Relaxed structures: Hf3ZrSe6Te2

One point defect at a time was put into Hf3ZrSe6Te2: Hf-on-Te antisite; Se interstitial; H interstitial. The perfect cell has 24 atoms. Its lattice was held, and the atoms relaxed.

Hf3ZrSe6Te2 (P2/m), relaxed in rVV10:
{"group": "P2/m", "cell": {"a": 6.66, "b": 3.828, "c": 12.878, "beta": 90.15}, "sites": [["Hf", "1a", 0, 0, 0], ["Hf", "1e", 0.5, 0.5, 0], ["Hf", "1h", 0.5, 0.5, 0.5], ["Se", "2m", 0.3343, 0, 0.1219], ["Se", "2m", 0.3351, 0, 0.6216], ["Se", "2n", 0.167, 0.5, 0.8778], ["Te", "2n", 0.1678, 0.5, 0.3533], ["Zr", "1c", 0, 0, 0.5]]}

Hf3ZrSe6Te2 (P2/m), relaxed in r2SCAN+D3(BJ)-ATM:
{"group": "P2/m", "cell": {"a": 6.606, "b": 3.8, "c": 12.964, "beta": 90.03}, "sites": [["Hf", "1a", 0, 0, 0], ["Hf", "1e", 0.5, 0.5, 0], ["Hf", "1h", 0.5, 0.5, 0.5], ["Se", "2m", 0.3336, 0, 0.1183], ["Se", "2m", 0.3349, 0, 0.6178], ["Se", "2n", 0.1673, 0.5, 0.8815], ["Te", "2n", 0.1687, 0.5, 0.3569], ["Zr", "1c", 0, 0, 0.5]]}

A neutral Hf-on-Te antisite in Hf3ZrSe6Te2 (P2/m), 24-atom cell, relaxed in r2SCAN+D3(BJ):
24
Lattice="0 -7.5911 0 6.597 3.7955 -0.002 -0.0038 3.7955 12.8713" pbc="T T T"
Hf 0.041 -3.785 0.232
Hf 0.041 -0.011 0.232
Hf 3.368 1.898 0.174
Hf 3.362 -1.898 0.267
Se 2.266 -3.816 1.841
Se 2.266 0.021 1.841
Se 5.522 1.898 1.756
Se 5.541 -1.898 1.901
Hf 1.159 -5.693 3.271
Te 1.055 -1.898 4.464
Se 4.309 0.001 4.732
Se 4.309 3.794 4.732
Hf 3.268 -1.898 6.316
Zr 6.541 -0.04 6.255
Hf 3.219 1.898 6.285
Zr 6.541 3.835 6.255
Se 2.137 -3.806 7.79
Se 2.137 0.011 7.79
Te 5.427 1.898 8.093
Te 5.434 -1.898 8.162
Se 1.132 -1.898 11.58
Se 4.441 0.032 11.565
Se 1.169 1.898 11.588
Se 4.441 3.764 11.565

A neutral Hf-on-Te antisite in Hf3ZrSe6Te2 (P2/m), 24-atom cell, relaxed in rVV10:
24
Lattice="0 -7.6558 0 6.6596 3.8279 -0.0087 -0.0168 3.8279 12.8779" pbc="T T T"
Hf 3.38 1.914 0.129
Hf 0.025 -3.816 0.19
Hf 3.373 -1.914 0.214
Hf 0.025 -0.012 0.19
Se 5.561 1.914 1.741
Se 2.267 -3.859 1.838
Se 2.267 0.031 1.838
Se 5.582 -1.914 1.89
Hf 1.143 -5.742 3.388
Te 1.076 -1.914 4.466
Se 4.363 -0.001 4.728
Se 4.363 3.828 4.728
Zr 6.622 -0.052 6.277
Hf 3.259 1.914 6.316
Zr 6.622 3.88 6.277
Hf 3.314 -1.914 6.356
Se 2.17 -3.837 7.864
Se 2.17 0.009 7.864
Te 5.499 1.914 8.15
Te 5.503 -1.914 8.233
Se 1.112 -1.914 11.508
Se 4.451 0.033 11.488
Se 1.149 1.914 11.513
Se 4.451 3.795 11.488

A neutral Se interstitial in Hf3ZrSe6Te2 (P2/m), 24-atom cell, relaxed in r2SCAN+D3(BJ):
25
Lattice="0 -7.5911 0 6.597 3.7955 -0.002 -0.0038 3.7955 12.8713" pbc="T T T"
Hf 6.327 -0.374 0.249
Se 2.04 -0.074 1.283
Se 2.165 -3.944 1.41
Se 5.363 1.845 1.377
Se 6.335 -2.529 1.836
Se 4.378 -1.285 1.961
Te 1.251 -1.725 4.6
Te 1.293 2.09 4.682
Se 4.527 0.185 5.015
Se 4.514 3.937 4.968
Zr 0.143 -3.681 6.507
Hf 3.425 -1.733 6.475
Zr 0.14 0.111 6.471
Hf 3.44 2.072 6.545
Se 2.342 -3.621 8.046
Se 2.332 0.135 8.021
Te 5.61 -1.742 8.311
Te 5.633 2.079 8.338
Se 0.945 -1.981 11.249
Se 4.302 -0.064 11.191
Se 0.928 1.548 11.22
Se 4.354 3.615 11.272
Hf 6.563 7.29 12.529
Hf 3.198 -1.995 12.657
Hf 3.059 1.74 12.66

A neutral Se interstitial in Hf3ZrSe6Te2 (P2/m), 24-atom cell, relaxed in rVV10:
25
Lattice="0 -7.6558 0 6.6596 3.8279 -0.0087 -0.0168 3.8279 12.8779" pbc="T T T"
Hf 6.385 -0.378 0.252
Se 2.047 -0.062 1.307
Se 2.197 -3.976 1.445
Se 5.432 1.869 1.403
Se 6.376 -2.557 1.848
Se 4.401 -1.267 2.006
Te 1.247 -1.745 4.561
Te 1.298 2.108 4.654
Se 4.541 3.961 4.932
Se 4.559 0.187 4.991
Zr 0.133 -3.726 6.512
Hf 3.442 -1.75 6.471
Zr 0.127 0.1 6.466
Hf 3.459 2.09 6.556
Se 2.348 -3.656 8.087
Se 2.336 0.126 8.055
Te 5.651 -1.766 8.334
Te 5.679 2.094 8.365
Se 0.959 -1.99 11.22
Se 4.331 -0.064 11.154
Se 0.949 1.561 11.179
Se 4.392 3.65 11.246
Hf 6.632 7.346 12.497
Hf 3.226 -1.999 12.663
Hf 3.094 1.758 12.668

A neutral H interstitial in Hf3ZrSe6Te2 (P2/m), 24-atom cell, relaxed in r2SCAN+D3(BJ):
25
Lattice="0 -7.5911 0 6.597 3.7955 -0.002 -0.0038 3.7955 12.8713" pbc="T T T"
Hf 0.046 -3.873 0.035
Hf 3.344 -1.974 0.031
Hf 0.046 -0.074 0.035
Hf 3.345 1.822 0.032
Se 2.248 -3.87 1.564
Se 5.539 -1.974 1.572
Se 2.248 -0.077 1.564
Se 5.538 1.822 1.566
Te 1.252 1.822 4.519
Te 1.137 -1.974 4.646
Se 4.378 -0.004 4.86
Se 4.378 3.647 4.86
H 5.649 -1.974 5.975
Hf 3.456 -1.974 6.402
Zr 6.564 -0.196 6.417
Zr 6.564 3.84 6.417
Hf 3.317 1.822 6.5
Se 2.228 -3.843 7.938
Se 2.228 -0.105 7.938
Te 5.552 1.822 8.273
Te 5.497 5.617 8.502
Se 1.145 -1.974 11.365
Se 4.438 -0.074 11.371
Se 1.146 1.822 11.37
Se 4.438 3.718 11.371

A neutral H interstitial in Hf3ZrSe6Te2 (P2/m), 24-atom cell, relaxed in rVV10:
25
Lattice="0 -7.6558 0 6.6596 3.8279 -0.0087 -0.0168 3.8279 12.8779" pbc="T T T"
Hf 0.049 -3.906 0.038
Hf 3.378 -1.991 0.033
Hf 0.049 -0.075 0.038
Hf 3.379 1.837 0.033
Se 2.274 -3.902 1.6
Se 5.596 -1.991 1.606
Se 2.274 -0.079 1.6
Se 5.595 1.837 1.599
Te 1.254 1.837 4.483
Te 1.139 -1.991 4.62
Se 4.411 0.01 4.814
Se 4.411 3.664 4.814
H 5.665 -1.991 5.976
Hf 3.509 -1.991 6.387
Zr 6.612 -0.207 6.403
Zr 6.612 3.881 6.403
Hf 3.332 1.837 6.512
Se 2.24 -3.869 7.968
Se 2.24 -0.112 7.968
Te 5.604 1.837 8.3
Te 5.547 5.665 8.541
Se 1.145 -1.991 11.338
Se 4.467 -0.074 11.343
Se 1.147 1.837 11.345
Se 4.467 3.748 11.343

A neutral H interstitial in Hf3ZrSe6Te2 (P2/m), 24-atom cell, relaxed in r2SCAN+D3(BJ)-ATM:
25
Lattice="0 -7.5999 0 6.6058 3.8 -0.0017 -0.0031 3.8 12.9645" pbc="T T T"
Hf 0.046 -3.877 0.036
Hf 3.349 -1.976 0.033
Hf 0.046 -0.075 0.036
Hf 3.349 1.824 0.033
Se 2.25 -3.875 1.565
Se 5.547 -1.976 1.572
Se 2.25 -0.077 1.565
Se 5.546 1.824 1.567
Te 1.255 1.824 4.561
Te 1.139 -1.976 4.691
Se 4.385 -0.003 4.907
Se 4.385 3.651 4.907
H 5.658 -1.976 6.022
Hf 3.462 -1.976 6.447
Zr 6.572 -0.199 6.462
Hf 3.322 1.824 6.545
Zr 6.572 3.847 6.462
Se 2.23 -3.847 7.98
Se 2.23 -0.105 7.98
Te 5.559 1.824 8.319
Te 5.504 5.624 8.553
Se 1.146 -1.976 11.461
Se 4.445 -0.074 11.467
Se 1.148 1.824 11.466
Se 4.445 3.722 11.467
